Crystal record: VSnS2Te2 (P-6m2)

VSnS2Te2 was built from WSnS2Te2 (P-6m2; itself made from WS2 by substitution) by replacing W by Mo, then replacing Mo by V.

VASP relaxed the cell in rev-vdW-DF2, with PBE PAW potentials (S, V_sv, Sn_d, Te), a 500 eV cutoff, Gaussian smearing of 0.1 eV.

Computing times, on virtual CPUs of a shared server
Method | k-points | One run
rev-vdW-DF2 (VASP) | 11×11×3 | 5.1 min on 1 CPU
One run is the wall time to compute the 6-atom cell from scratch, at fixed geometry with those k-points, plus any analysis of its bands, orbitals and charges, which differs between methods.

A machine-learned potential finds that this structure, once disturbed, distorts and gains at least 138 meV per atom. The density of states is a broadened average over interpolated bands, and can be 20% or more from the value at the Fermi level itself. The formation energy's elemental references include the S8 molecule. Bulk VSnS2Te2 was computed with parallel spins. At its relaxed geometry under rev-vdW-DF2, one antiparallel start ends about 45 meV per magnetic atom higher, and no other order was tried.

Property | rev-vdW-DF2
Formation energy (eV/atom) | −0.280
Spin moment per atom (μB) | 0.14
Volume per atom (Å³) | 23.45
Density of states at E_F (states/eV per atom) | 0.33

It has no band gap in rev-vdW-DF2.

The crystal is hexagonal (P-6m2). Its primitive cell in JSON:
{"lattice_angstrom": [[3.6143, 0.0, 0.0], [-1.8071, 3.13, 0.0], [0.0, 0.0, 12.438]], "species": ["S", "S", "Sn", "Te", "Te", "V"], "fractional": [[0.0, 0.0, 0.3686], [0.0, 0.0, 0.6314], [0.3333, 0.6667, 0.5], [0.3333, 0.6667, 0.8615], [0.3333, 0.6667, 0.1385], [0.0, 0.0, 0.0]]}